Relaxed structures from a DFT study of interstitial F in GaP (F-43m)

They can include metastable forms and reference structures, such as a clean host or a free molecule. Learned potentials proposed many of the starting structures, and made any amorphous part.

A periodic cell (FGa27P27, charge -1), relaxed in r2SCAN:
55
Lattice="-8.178 0 8.178 0 8.178 8.178 -8.178 8.178 0" pbc="T T T"
Ga -0.019 0.017 0.017
Ga -2.744 2.744 0.034
Ga -5.468 5.467 0.034
Ga -2.741 0.042 2.742
Ga -5.47 2.739 2.739
Ga -0.035 2.74 2.743
Ga -8.172 5.467 2.737
Ga -2.739 5.467 2.741
Ga -5.464 8.181 2.741
P -4.104 4.099 4.107
P -6.829 6.832 4.108
P -9.547 9.547 4.115
Ga -5.472 0.042 5.474
Ga -8.179 2.74 5.465
Ga -2.736 2.739 5.473
Ga -5.467 5.466 5.47
Ga -0.033 5.466 5.47
Ga -8.195 8.181 5.498
Ga -2.739 8.181 5.465
P -6.832 4.102 6.834
P -9.581 6.79 6.802
P -4.105 6.833 6.833
P -12.272 9.549 6.84
P -6.809 9.557 6.815
P -9.546 12.272 6.841
Ga -5.466 2.738 8.178
Ga -8.185 5.498 8.195
Ga -2.735 5.469 8.173
Ga -10.887 8.18 8.187
Ga -5.497 8.178 8.202
Ga -8.187 10.881 8.191
P -4.111 9.55 9.549
P -12.27 12.273 9.488
P -6.835 12.272 9.549
P -9.55 4.107 9.552
P -12.276 6.832 9.554
P -6.789 6.783 9.595
P -15.006 9.556 9.561
P -9.564 9.556 9.57
P -9.558 15.005 9.561
Ga -8.18 8.178 10.888
Ga -10.953 10.958 10.956
Ga -13.56 13.568 10.999
P -9.55 6.832 12.278
P -12.279 9.5 12.28
P -6.836 9.55 12.276
P -15.076 12.274 12.288
F -12.284 12.306 12.286
P -9.49 12.278 12.275
P -12.281 15.09 12.287
Ga -13.599 10.965 13.599
Ga -10.985 13.585 13.577
P -9.56 9.558 15.007
P -15.007 15.005 15.009
P -12.287 12.28 15.072

A periodic cell (FGa27P27, charge +1), relaxed in r2SCAN:
55
Lattice="-8.178 0 8.178 0 8.178 8.178 -8.178 8.178 0" pbc="T T T"
Ga -5.468 5.307 0.16
Ga -2.584 0.002 2.586
Ga -2.73 5.418 2.73
Ga -5.45 8.163 2.736
P -4.089 4.044 4.09
P -6.806 6.789 4.084
P -9.496 9.52 4.055
Ga -5.073 0.284 5.076
Ga -5.444 5.43 5.443
Ga -10.9 5.454 5.449
Ga -8.165 8.157 5.442
Ga -2.736 8.162 5.449
Ga -10.893 10.85 5.418
Ga -8.167 2.726 5.45
Ga -0.152 5.316 5.469
Ga -5.46 10.896 5.461
P -6.806 4.073 6.807
P -9.53 6.793 6.805
P -4.083 6.788 6.806
P -12.234 9.523 6.832
P -6.811 9.514 6.812
P -9.606 12.143 6.845
Ga -8.179 0.114 8.179
Ga -5.449 2.728 8.167
Ga -8.17 5.439 8.17
Ga -10.902 8.109 8.179
Ga -5.442 8.157 8.163
Ga -8.195 10.82 8.195
Ga -10.926 13.587 8.16
P -9.533 4.084 9.533
P -6.803 6.793 9.53
P -4.057 9.517 9.503
P -12.27 12.246 9.549
P -9.448 14.918 9.451
P -12.286 6.777 9.557
P -9.565 9.477 9.564
P -14.963 9.556 9.556
P -6.846 12.139 9.613
Ga -8.15 2.757 10.908
Ga -5.449 5.456 10.899
Ga -8.181 8.111 10.899
Ga -5.423 10.846 10.9
Ga -10.912 10.879 10.908
Ga -8.162 13.584 10.93
P -12.102 14.988 12.102
P -6.835 9.517 12.24
P -9.556 6.778 12.285
P -12.275 9.531 12.276
P -9.55 12.24 12.271
P -14.986 12.292 12.302
F -14.06 15.039 14.1
P -9.557 9.556 14.966
P -12.298 12.29 14.991
P -15.283 14.677 15.29
Ga -10.912 10.931 16.332

A periodic cell (FGa27P27, atomic moments summing to 0.6 μB), relaxed in r2SCAN:
55
Lattice="-8.178 0 8.178 0 8.178 8.178 -8.178 8.178 0" pbc="T T T"
Ga -2.61 0.013 2.61
Ga -2.729 5.423 2.731
P -4.087 4.04 4.09
P -6.801 6.794 4.073
P -9.507 9.533 4.062
Ga -5.156 0.165 5.157
Ga -8.167 2.729 5.44
Ga -5.438 5.434 5.438
Ga -8.16 8.166 5.432
Ga -10.914 10.835 5.44
Ga -8.267 13.524 5.47
P -6.804 4.077 6.806
P -9.524 6.799 6.798
P -4.072 6.792 6.802
P -12.256 9.5 6.83
P -6.803 9.523 6.805
P -9.604 12.144 6.812
P -7.347 14.514 7.351
Ga -8.178 0.117 8.178
Ga -5.437 2.731 8.165
Ga -8.17 5.443 8.17
Ga -10.899 8.119 8.181
Ga -5.432 8.166 8.159
Ga -8.186 10.852 8.187
Ga -10.884 13.602 8.158
Ga -5.468 13.523 8.272
P -9.532 4.081 9.535
P -12.28 6.775 9.547
P -6.797 6.8 9.525
P -4.063 9.532 9.511
P -12.252 12.257 9.532
P -9.48 14.975 9.484
P -9.549 9.485 9.552
P -14.962 9.57 9.55
P -6.812 12.144 9.607
Ga -8.178 8.119 10.902
Ga -13.623 8.169 10.898
Ga -5.441 10.836 10.917
Ga -16.323 10.935 10.913
Ga -10.896 10.888 10.896
Ga -13.606 13.64 10.892
Ga -8.158 13.601 10.887
P -12.1 14.996 12.101
P -9.544 6.774 12.283
P -12.262 9.533 12.265
P -6.83 9.501 12.26
P -14.973 12.295 12.279
P -9.532 12.255 12.255
Ga -10.897 8.167 13.623
Ga -13.627 10.906 13.627
Ga -10.894 13.638 13.608
F -14.043 14.948 14.044
P -9.551 9.569 14.967
P -12.278 12.294 14.977
Ga -10.914 10.934 16.327

A periodic cell (FGa27P27, charge +1), relaxed in r2SCAN:
55
Lattice="-8.178 0 8.178 0 8.178 8.178 -8.178 8.178 0" pbc="T T T"
Ga -5.483 2.759 2.744
Ga -8.196 5.473 2.747
Ga -2.748 0.122 2.833
P -4.106 4.124 4.096
P -6.811 6.835 4.091
P -9.494 9.608 4.127
Ga -2.8 2.714 5.422
Ga -5.478 0.011 5.476
Ga -8.181 2.737 5.464
Ga -10.896 5.474 5.471
Ga -5.472 5.471 5.472
Ga -8.168 8.184 5.461
P -9.214 11.993 6.506
P -6.82 4.104 6.823
P -9.528 6.833 6.825
P -4.15 6.894 6.82
P -12.276 9.547 6.832
P -6.766 9.539 6.789
F -9.776 13.326 7.415
Ga -10.9 2.747 8.191
Ga -5.464 2.744 8.165
Ga -13.627 5.458 8.176
Ga -8.172 5.47 8.189
Ga -10.899 8.186 8.18
Ga -5.471 8.242 8.21
Ga -0.017 8.181 8.175
Ga -8.085 10.825 8.208
Ga -3.064 5.856 8.561
P -9.53 4.102 9.547
P -12.26 6.817 9.537
P -6.803 6.831 9.548
P -14.979 9.53 9.522
P -9.528 9.543 9.538
P -6.836 12.295 9.54
P -4.096 9.593 9.572
P -12.252 12.248 9.561
P -9.55 15.136 9.684
Ga -8.145 2.738 10.867
Ga -10.899 5.461 10.901
Ga -5.401 5.495 10.892
Ga -13.618 8.183 10.898
Ga -8.174 8.184 10.915
Ga -10.857 10.909 10.93
P -14.864 12.234 12.173
P -9.523 6.794 12.275
P -12.223 9.515 12.259
P -6.826 9.553 12.282
P -9.535 12.287 12.288
P -12.26 15.027 12.304
Ga -16.18 13.618 13.45
Ga -13.558 10.898 13.618
Ga -10.866 8.178 13.654
P -9.539 9.553 15.009
P -12.256 12.279 15.001
P -15.014 14.97 14.995

A periodic cell (FGa27P27, charge +1), relaxed in r2SCAN:
55
Lattice="-8.178 0 8.178 0 8.178 8.178 -8.178 8.178 0" pbc="T T T"
Ga -8.172 5.454 2.722
Ga -0.03 2.735 2.752
P -6.816 6.959 3.943
P -4.078 4.08 4.046
P -9.56 9.534 4.098
Ga -5.124 5.85 5.062
Ga -8.168 8.189 5.445
Ga -2.72 2.743 5.457
F -6.618 4.889 5.945
P -9.517 6.788 6.8
P -4.077 6.852 6.833
P -12.259 9.539 6.794
P -6.825 9.551 6.803
P -9.541 12.273 6.811
P -7.154 3.772 7.111
Ga -10.874 8.183 8.148
Ga -2.722 5.445 8.168
Ga -5.504 8.186 8.172
Ga -0.031 8.153 8.178
Ga -13.562 10.876 8.204
Ga -8.183 10.909 8.173
Ga -2.807 10.884 8.196
Ga -8.315 5.444 8.314
P -12.271 6.845 9.499
P -6.833 6.792 9.542
P -9.536 9.544 9.535
P -15.053 9.592 9.492
P -12.263 12.279 9.546
P -6.829 12.278 9.531
P -9.64 4.052 9.598
P -4.145 9.52 9.568
P -9.562 14.985 9.554
Ga -13.619 8.291 10.787
Ga -10.931 5.485 10.884
Ga -5.461 5.453 10.91
Ga -8.186 8.178 10.9
Ga -2.747 8.176 10.913
Ga -10.887 10.917 10.9
Ga -5.512 10.912 10.902
P -12.277 9.569 12.243
P -9.558 6.817 12.258
P -6.84 9.534 12.29
P -15.009 12.272 12.263
P -9.526 12.265 12.287
P -12.275 14.984 12.277
Ga -8.19 5.462 13.622
Ga -10.932 8.187 13.598
Ga -5.463 8.172 13.633
Ga -8.332 10.751 13.633
Ga -13.643 10.917 13.619
Ga -10.912 13.62 13.635
P -9.647 9.47 15.032
P -12.286 12.268 14.992
P -15.012 14.997 14.991
Ga -13.642 13.641 16.346

A periodic cell (FGa64P64, charge -1), relaxed in r2SCAN:
129
Lattice="-10.904 0 10.904 0 10.904 10.904 -10.904 10.904 0" pbc="T T T"
Ga -5.45 5.452 0.018
Ga -8.18 8.182 0.02
Ga -10.903 8.176 2.726
P -4.089 4.09 4.089
P -6.815 6.815 4.088
P -9.54 9.541 4.089
P -12.266 12.268 4.088
Ga -5.447 0.028 5.446
Ga -0.021 5.451 5.449
Ga -13.609 8.181 5.449
Ga -8.178 2.725 5.451
Ga -2.724 2.728 5.454
Ga -5.452 5.453 5.452
Ga -8.177 8.178 5.452
Ga -10.902 10.906 5.454
Ga -8.178 13.616 5.452
P -6.814 4.088 6.815
P -9.541 6.815 6.814
P -4.088 6.815 6.815
P -12.262 9.55 6.817
P -6.814 9.541 6.814
P -14.983 12.273 6.817
P -9.547 12.265 6.817
P -12.27 14.985 6.817
Ga -8.183 0.027 8.182
Ga -13.611 5.452 8.178
Ga -8.177 5.453 8.176
Ga -10.905 8.179 8.178
Ga -5.452 8.178 8.177
Ga -0.022 8.182 8.18
Ga -13.641 10.893 8.191
Ga -8.178 10.907 8.178
Ga -16.355 13.629 8.179
Ga -10.897 13.637 8.192
Ga -5.452 13.616 8.177
Ga -13.628 16.356 8.179
P -9.54 4.09 9.54
P -12.263 6.818 9.549
P -6.814 6.814 9.541
P -15.015 9.517 9.517
P -9.539 9.54 9.54
P -4.089 9.541 9.54
P -12.268 12.264 9.539
P -6.817 12.266 9.547
P -14.993 14.994 9.541
P -9.525 15.007 9.526
P -12.27 17.717 9.549
P -17.716 12.273 9.551
Ga -8.175 2.728 10.905
Ga -10.904 5.456 10.903
Ga -13.64 8.194 10.894
Ga -8.178 8.178 10.905
Ga -2.726 8.176 10.903
Ga -16.342 10.893 10.892
Ga -10.905 10.905 10.905
Ga -5.455 10.906 10.902
Ga -13.628 13.628 10.905
Ga -8.193 13.637 10.898
Ga -10.896 16.343 10.896
Ga -16.355 16.356 10.906
P -12.266 4.088 12.266
P -14.985 6.818 12.27
P -9.549 6.818 12.263
P -17.717 9.55 12.271
P -12.265 9.537 12.267
P -6.817 9.55 12.262
P -20.445 12.267 12.267
P -14.994 12.263 12.264
P -9.538 12.263 12.27
P -4.087 12.268 12.266
P -17.716 14.985 12.264
P -12.266 14.993 12.266
P -6.817 14.986 12.269
P -14.983 17.717 12.263
P -9.549 17.717 12.27
P -12.266 20.445 12.267
Ga -13.63 5.455 13.629
Ga -8.18 5.452 13.609
Ga -16.355 8.179 13.627
Ga -10.891 8.195 13.642
Ga -5.449 8.182 13.608
Ga -19.079 10.906 13.631
Ga -13.627 10.904 13.627
Ga -8.193 10.891 13.643
Ga -2.728 10.902 13.632
Ga -21.804 13.635 13.633
Ga -16.341 13.636 13.635
Ga -10.904 13.627 13.628
Ga -5.455 13.632 13.628
Ga -13.636 16.343 13.636
Ga -8.179 16.356 13.627
P -17.714 17.716 14.917
P -12.271 6.818 14.984
P -14.994 9.541 14.993
P -9.512 9.513 15.02
P -17.716 12.266 14.986
P -12.263 12.262 14.995
P -6.817 12.274 14.982
P -20.441 14.997 14.996
P -15.005 15.005 15.006
P -9.54 14.994 14.993
P -12.263 17.717 14.984
P -14.995 20.443 14.995
Ga -10.89 10.891 16.341
Ga -13.635 13.636 16.34
Ga -13.628 8.179 16.355
Ga -16.355 10.908 16.355
Ga -16.396 16.403 16.395
Ga -10.906 16.356 16.355
Ga -19.01 19.017 16.428
P -12.271 9.55 17.717
P -14.986 12.266 17.716
P -9.551 12.273 17.716
P -17.718 14.933 17.718
P -12.264 14.986 17.716
P -20.523 17.717 17.722
P -14.921 17.718 17.715
F -17.727 17.75 17.719
P -17.717 20.535 17.719
Ga -19.039 16.408 19.037
Ga -16.421 19.027 19.017
Ga -13.631 10.907 19.078
Ga -10.906 13.632 19.078
P -12.267 12.268 20.445
P -14.996 14.997 20.441
P -20.443 20.444 20.442
P -17.721 17.718 20.518
Ga -10.901 10.902 21.805
Ga -13.634 13.635 21.803

A periodic cell (FGa64P64, charge +1), relaxed in r2SCAN:
129
Lattice="-10.904 0 10.904 0 10.904 10.904 -10.904 10.904 0" pbc="T T T"
Ga -0.049 0.055 0.049
Ga -5.426 2.729 2.698
Ga -5.448 8.168 2.727
Ga -13.594 10.902 2.691
Ga -8.176 10.894 2.735
Ga -10.906 8.147 2.762
P -4.077 4.084 4.078
P -6.813 6.803 4.086
P -9.539 9.528 4.091
P -12.246 12.257 4.07
Ga -5.335 0.025 5.335
Ga -2.697 2.73 5.426
Ga -8.153 2.761 5.4
Ga -5.439 5.452 5.44
Ga -2.726 8.168 5.447
Ga -10.898 10.9 5.449
Ga -10.898 5.445 5.456
Ga -13.626 8.17 5.457
Ga -8.171 8.17 5.451
Ga -5.452 10.895 5.452
Ga -8.18 13.623 5.452
P -6.802 4.093 6.803
P -9.538 6.811 6.811
P -4.085 6.803 6.814
P -12.259 9.533 6.807
P -6.813 9.533 6.813
P -14.961 12.275 6.789
P -9.537 12.258 6.813
P -12.25 14.985 6.802
Ga -7.781 0.371 7.781
Ga -10.894 2.745 8.182
Ga -5.399 2.762 8.152
Ga -8.167 5.457 8.168
Ga -0.152 8.027 8.18
Ga -16.346 8.191 8.179
Ga -10.898 8.176 8.176
Ga -5.451 8.17 8.171
Ga -13.614 10.905 8.163
Ga -8.175 10.898 8.175
Ga -2.735 10.894 8.176
Ga -10.902 13.618 8.172
Ga -5.452 13.623 8.18
Ga -13.66 16.301 8.157
Ga -8.181 16.343 8.181
P -9.534 4.101 9.534
P -12.262 6.809 9.532
P -6.81 6.811 9.539
P -14.972 9.536 9.529
P -9.535 9.536 9.536
P -4.09 9.528 9.539
P -17.654 12.319 9.547
P -12.263 12.259 9.539
P -6.812 12.258 9.537
P -9.539 14.974 9.539
P -14.987 14.979 9.553
P -12.349 17.61 9.578
Ga -13.628 2.733 10.894
Ga -8.182 2.745 10.893
Ga -5.456 5.445 10.899
Ga -16.351 5.458 10.898
Ga -10.904 5.455 10.904
Ga -2.761 8.147 10.906
Ga -13.617 8.171 10.902
Ga -8.175 8.176 10.898
Ga -16.341 10.872 10.889
Ga -10.897 10.898 10.897
Ga -5.449 10.9 10.897
Ga -13.634 13.602 10.906
Ga -8.172 13.618 10.902
Ga -10.92 16.288 10.921
Ga -8.184 18.929 11.058
P -4.07 12.256 12.247
P -12.259 4.083 12.26
P -14.986 6.815 12.262
P -9.532 6.81 12.262
P -17.732 9.526 12.264
P -12.261 9.54 12.262
P -6.806 9.534 12.259
P -15.004 12.247 12.268
P -20.423 12.269 12.266
P -9.538 12.259 12.263
P -17.715 14.988 12.267
P -12.285 14.953 12.286
P -6.802 14.985 12.251
P -15.006 17.695 12.278
P -12.256 20.394 12.257
P -9.578 17.607 12.353
Ga -10.894 2.733 13.627
Ga -13.624 5.448 13.624
Ga -10.901 8.171 13.617
Ga -5.457 8.17 13.626
Ga -13.629 10.892 13.629
Ga -8.163 10.905 13.614
Ga -16.358 13.622 13.63
Ga -10.905 13.602 13.634
Ga -13.635 16.34 13.635
Ga -19.079 16.354 13.629
Ga -8.157 16.3 13.662
P -14.93 20.42 14.93
P -12.261 6.815 14.986
P -14.992 9.533 14.992
P -9.528 9.536 14.972
P -12.268 12.248 15.004
P -17.717 12.26 14.995
P -6.79 12.274 14.961
P -20.436 14.994 14.995
P -14.995 14.98 14.995
P -9.553 14.978 14.989
P -17.718 17.713 14.999
P -12.277 17.695 15.007
Ga -8.178 8.191 16.346
Ga -10.889 10.873 16.34
Ga -10.896 5.458 16.35
Ga -13.631 13.622 16.358
Ga -16.357 16.345 16.357
P -17.582 20.463 17.583
P -12.263 9.527 17.73
P -14.994 12.26 17.717
P -9.549 12.318 17.656
P -17.719 14.984 17.72
P -12.267 14.988 17.715
P -20.44 17.731 17.738
P -14.999 17.713 17.719
Ga -13.629 16.353 19.079
F -19.601 20.668 19.621
P -12.266 12.269 20.424
P -14.995 14.994 20.438
P -17.738 17.732 20.441
P -20.749 20.099 20.749

A periodic cell (FGa64P64, atomic moments summing to 0.5 μB), relaxed in r2SCAN:
129
Lattice="-10.904 0 10.904 0 10.904 10.904 -10.904 10.904 0" pbc="T T T"
Ga -0.059 0.073 0.059
Ga -2.715 -0.001 2.716
Ga -5.439 2.739 2.701
Ga -5.454 8.171 2.726
Ga -8.179 10.894 2.729
P -4.081 4.09 4.081
P -6.813 6.801 4.091
P -9.543 9.532 4.088
P -12.257 12.265 4.08
Ga -5.331 0.03 5.332
Ga -2.7 2.739 5.439
Ga -5.449 5.446 5.449
Ga -8.175 8.171 5.448
Ga -10.899 10.903 5.449
Ga -2.726 8.171 5.455
Ga -5.454 10.893 5.454
Ga -8.174 13.626 5.454
P -6.811 4.078 6.811
P -9.539 6.809 6.812
P -4.09 6.801 6.814
P -12.261 9.535 6.81
P -6.816 9.531 6.817
P -14.962 12.277 6.795
P -9.539 12.264 6.816
P -12.255 14.997 6.812
Ga -7.858 0.199 7.858
Ga -10.895 2.729 8.185
Ga -8.17 5.451 8.17
Ga -16.352 8.196 8.162
Ga -10.902 8.173 8.177
Ga -5.447 8.171 8.175
Ga -13.624 10.9 8.169
Ga -8.177 10.901 8.177
Ga -2.729 10.894 8.179
Ga -16.341 13.625 8.167
Ga -10.903 13.628 8.178
Ga -5.454 13.626 8.175
Ga -13.672 16.3 8.176
Ga -8.181 16.364 8.182
Ga -11.006 18.986 8.195
P -9.535 4.093 9.535
P -12.264 6.808 9.539
P -6.811 6.81 9.539
P -14.984 9.535 9.533
P -9.539 9.535 9.539
P -4.087 9.532 9.543
P -17.694 12.276 9.547
P -12.264 12.256 9.538
P -6.815 12.264 9.54
P -15.012 14.957 9.546
P -9.54 14.99 9.54
P -12.346 17.622 9.551
P -10.05 19.989 10.052
Ga -13.635 2.738 10.898
Ga -8.184 2.73 10.895
Ga -10.903 5.449 10.903
Ga -13.628 8.172 10.901
Ga -8.176 8.173 10.902
Ga -16.355 10.875 10.899
Ga -10.904 10.895 10.904
Ga -5.448 10.903 10.899
Ga -13.636 13.604 10.907
Ga -8.178 13.628 10.903
Ga -16.361 16.345 10.903
Ga -10.919 16.325 10.92
Ga -13.633 19.067 10.907
Ga -8.194 18.986 11.007
P -12.267 4.09 12.267
P -14.995 6.814 12.262
P -9.538 6.808 12.264
P -17.73 9.527 12.268
P -12.267 9.531 12.268
P -6.809 9.535 12.261
P -15.003 12.244 12.269
P -20.433 12.28 12.278
P -9.537 12.256 12.264
P -4.08 12.265 12.258
P -17.72 14.979 12.266
P -12.279 14.959 12.28
P -6.811 14.996 12.256
P -9.551 17.622 12.347
P -14.998 17.702 12.268
P -12.286 20.443 12.287
Ga -10.897 2.738 13.635
Ga -13.627 5.459 13.628
Ga -10.901 8.172 13.628
Ga -13.632 10.891 13.633
Ga -8.169 10.9 13.624
Ga -16.357 13.617 13.632
Ga -10.906 13.604 13.637
Ga -19.082 16.348 13.628
Ga -13.633 16.342 13.633
Ga -16.36 19.068 13.624
Ga -10.906 19.066 13.633
Ga -8.176 16.3 13.673
P -14.941 20.418 14.941
P -12.261 6.814 14.996
P -14.995 9.529 14.996
P -9.533 9.536 14.984
P -12.268 12.244 15.004
P -17.72 12.256 14.995
P -6.795 12.277 14.964
P -20.442 14.996 15.003
P -14.996 14.979 14.997
P -9.546 14.958 15.012
P -17.722 17.707 14.992
P -12.267 17.702 14.999
Ga -8.168 13.625 16.341
Ga -8.161 8.196 16.351
Ga -10.898 10.876 16.356
Ga -13.631 13.617 16.358
Ga -16.358 16.349 16.358
Ga -10.902 16.345 16.361
Ga -21.789 16.375 16.367
Ga -13.624 19.068 16.36
P -17.54 20.46 17.54
P -12.267 9.527 17.73
P -14.995 12.257 17.72
P -9.547 12.277 17.695
P -17.724 14.992 17.725
P -12.265 14.979 17.72
P -20.435 17.747 17.733
P -14.992 17.707 17.723
Ga -13.628 16.348 19.082
F -19.47 20.446 19.469
P -12.278 12.28 20.434
P -15.002 14.996 20.442
P -17.732 17.745 20.437
Ga -16.367 16.374 21.791

A periodic cell (FGa64P64, charge +1), relaxed in r2SCAN:
129
Lattice="-10.904 0 10.904 0 10.904 10.904 -10.904 10.904 0" pbc="T T T"
Ga -2.737 0.01 2.729
Ga -5.452 2.728 2.727
Ga -8.173 5.45 2.728
Ga -10.903 8.211 2.753
P -4.087 4.094 4.088
P -6.803 6.812 4.079
P -9.5 9.558 4.087
P -12.276 12.291 4.087
Ga -8.162 8.162 5.446
Ga -10.964 10.86 5.388
Ga -5.455 0.003 5.452
Ga -8.177 2.731 5.454
Ga -2.746 2.728 5.463
Ga -10.902 5.457 5.456
Ga -5.452 5.452 5.452
Ga -13.638 8.183 5.455
P -9.203 11.978 6.489
P -6.814 4.095 6.817
P -9.534 6.821 6.813
P -4.099 6.838 6.803
P -12.269 9.545 6.823
P -6.751 9.502 6.78
P -15.006 12.278 6.819
P -12.346 15.072 6.816
F -9.807 13.274 7.411
Ga -8.177 0.002 8.177
Ga -10.901 2.728 8.177
Ga -5.457 2.74 8.186
Ga -13.627 5.453 8.179
Ga -8.175 5.457 8.18
Ga -2.78 5.524 8.2
Ga -16.355 8.18 8.175
Ga -10.896 8.179 8.174
Ga -5.432 8.173 8.191
Ga -0.002 8.186 8.187
Ga -8.071 10.799 8.193
Ga -13.647 10.914 8.159
Ga -8.196 16.357 8.17
Ga -11.263 14.022 8.557
P -9.536 4.091 9.539
P -12.258 6.818 9.535
P -6.812 6.822 9.541
P -14.982 9.541 9.533
P -9.534 9.544 9.535
P -4.093 9.56 9.545
P -17.717 12.271 9.54
P -6.83 12.28 9.53
P -14.999 15.01 9.549
P -12.294 12.249 9.579
P -12.283 17.755 9.565
P -9.556 15.116 9.668
Ga -10.902 0.007 10.903
Ga -13.628 2.732 10.902
Ga -8.173 2.732 10.902
Ga -10.899 5.453 10.901
Ga -5.457 5.466 10.913
Ga -13.621 8.177 10.897
Ga -8.173 8.179 10.909
Ga -2.738 8.212 10.925
Ga -16.347 10.908 10.887
Ga -10.87 10.911 10.922
Ga -5.462 10.916 10.906
Ga -8.193 13.634 10.917
Ga -13.642 13.658 10.928
Ga -10.926 16.464 11.002
P -17.698 9.528 12.242
P -14.963 12.261 12.243
P -12.259 4.088 12.265
P -14.982 6.811 12.259
P -9.538 6.814 12.266
P -12.248 9.538 12.255
P -6.817 9.548 12.269
P -20.437 12.27 12.264
P -9.537 12.279 12.285
P -4.091 12.276 12.264
P -17.714 14.999 12.267
P -12.274 15.02 12.29
P -6.812 14.994 12.262
P -14.994 17.731 12.275
P -9.522 17.775 12.317
P -12.261 20.465 12.284
Ga -10.894 2.729 13.623
Ga -13.622 5.45 13.627
Ga -8.175 5.457 13.632
Ga -16.343 8.174 13.621
Ga -10.895 8.177 13.633
Ga -5.456 8.183 13.634
Ga -19.051 10.901 13.585
Ga -13.602 10.906 13.62
Ga -8.173 10.907 13.637
Ga -10.906 13.646 13.639
Ga -16.288 13.653 13.574
Ga -13.635 16.38 13.653
P -17.593 12.225 14.882
P -12.247 6.798 14.994
P -14.953 9.522 14.97
P -9.536 9.543 14.995
P -12.258 12.271 14.994
P -6.813 12.273 14.997
P -20.432 14.974 15
P -14.989 15.003 15.001
P -9.538 15.001 14.997
P -17.721 17.721 14.999
P -12.259 17.738 15.006
P -14.996 20.45 14.996
Ga -18.904 13.614 16.169
Ga -16.293 10.888 16.333
Ga -13.604 8.173 16.352
Ga -8.176 8.182 16.358
Ga -10.898 10.905 16.358
Ga -13.622 13.634 16.354
Ga -21.783 16.359 16.372
Ga -16.363 16.358 16.363
P -12.261 9.543 17.722
P -14.983 12.271 17.716
P -9.537 12.27 17.72
P -17.737 14.969 17.712
P -12.265 14.996 17.72
P -20.445 17.729 17.727
P -14.993 17.717 17.721
P -17.717 20.448 17.719
Ga -13.624 10.908 19.081
Ga -16.354 13.629 19.072
P -12.265 12.272 20.445
P -14.994 14.99 20.437
P -17.717 17.707 20.432
P -20.443 20.449 20.447
Ga -16.352 16.355 21.802
Ga -19.074 19.081 21.792

A periodic cell (FGa64P64, charge +1), relaxed in r2SCAN:
129
Lattice="-10.904 0 10.904 0 10.904 10.904 -10.904 10.904 0" pbc="T T T"
Ga -0.006 2.727 2.735
Ga -8.164 5.45 2.722
Ga -8.186 10.905 2.733
P -4.042 4.081 4.033
P -6.8 6.947 3.956
P -9.546 9.534 4.095
P -12.275 12.265 4.091
Ga -5.097 5.842 5.065
Ga -8.18 13.631 5.449
Ga -8.162 8.185 5.451
Ga -10.907 10.905 5.454
Ga -13.613 13.64 5.46
F -6.587 4.878 5.97
P -9.523 6.795 6.81
P -4.042 6.867 6.828
P -12.267 9.536 6.81
P -6.819 9.555 6.805
P -14.989 12.267 6.798
P -9.544 12.27 6.811
P -12.256 15 6.808
P -7.161 3.774 7.123
Ga -10.894 8.178 8.167
Ga -5.485 8.188 8.167
Ga -0.007 8.168 8.176
Ga -13.621 10.907 8.171
Ga -8.184 10.91 8.175
Ga -2.757 10.893 8.181
Ga -16.296 13.58 8.227
Ga -10.903 13.631 8.176
Ga -5.46 13.631 8.177
Ga -13.614 16.345 8.171
Ga -8.181 16.357 8.176
Ga -8.322 5.448 8.327
P -12.268 6.82 9.525
P -6.826 6.8 9.538
P -9.54 9.542 9.534
P -4.112 9.525 9.544
P -15.002 9.559 9.522
P -17.765 12.278 9.528
P -12.264 12.269 9.537
P -6.822 12.268 9.54
P -14.988 15.005 9.543
P -9.545 14.995 9.536
P -12.275 17.716 9.543
P -9.641 4.048 9.616
Ga -16.356 5.464 10.894
Ga -10.953 5.467 10.936
Ga -5.462 5.45 10.908
Ga -13.623 8.2 10.873
Ga -8.184 8.181 10.902
Ga -2.737 8.173 10.906
Ga -16.361 10.938 10.868
Ga -10.903 10.906 10.9
Ga -5.465 10.903 10.905
Ga -0.016 10.896 10.912
Ga -19.109 13.624 10.935
Ga -13.621 13.633 10.901
Ga -8.185 13.632 10.898
Ga -2.759 13.626 10.914
Ga -10.905 16.353 10.903
Ga -8.185 19.073 10.903
P -14.983 6.84 12.234
P -17.739 9.598 12.208
P -15.003 12.282 12.249
P -12.282 4.078 12.269
P -9.547 6.816 12.263
P -12.27 9.549 12.258
P -6.823 9.539 12.269
P -20.465 12.254 12.281
P -9.541 12.271 12.265
P -4.114 12.264 12.284
P -17.729 14.992 12.265
P -12.267 14.995 12.27
P -6.821 15.003 12.252
P -15.003 17.715 12.268
P -9.545 17.712 12.275
P -12.28 20.437 12.275
Ga -16.335 8.285 13.52
Ga -13.603 5.476 13.583
Ga -8.184 5.455 13.628
Ga -10.903 8.187 13.618
Ga -5.46 8.176 13.631
Ga -13.625 10.93 13.609
Ga -8.185 10.905 13.627
Ga -2.737 10.902 13.635
Ga -16.36 13.636 13.628
Ga -10.897 13.636 13.629
Ga -5.488 13.643 13.622
Ga -13.633 16.358 13.63
Ga -10.909 19.077 13.635
P -12.264 6.824 14.981
P -9.549 9.542 14.99
P -14.985 9.568 14.969
P -17.723 12.271 14.987
P -12.27 12.277 14.986
P -6.829 12.27 15.009
P -20.447 14.995 14.991
P -14.997 14.995 14.991
P -9.526 14.991 15.013
P -17.726 17.718 14.993
P -12.267 17.712 14.998
P -15.004 20.444 14.996
Ga -10.9 5.461 16.346
Ga -13.604 8.219 16.332
Ga -16.355 10.913 16.343
Ga -10.957 10.866 16.339
Ga -8.185 8.179 16.352
Ga -5.463 10.899 16.357
Ga -8.332 13.472 16.362
Ga -13.639 13.63 16.354
Ga -10.907 16.349 16.361
Ga -16.361 16.356 16.355
Ga -13.634 19.081 16.353
P -12.285 9.534 17.729
P -15.002 12.268 17.717
P -17.724 14.993 17.717
P -12.279 14.992 17.718
P -20.448 17.72 17.716
P -14.997 17.72 17.715
P -17.73 20.445 17.719
P -9.647 12.182 17.759
Ga -10.973 13.607 19.101
Ga -13.639 16.357 19.08
Ga -16.36 19.084 19.075
Ga -19.11 21.776 19.087
P -15.002 14.995 20.444
P -17.723 17.724 20.44
P -12.312 12.244 20.468
P -20.465 20.428 20.458
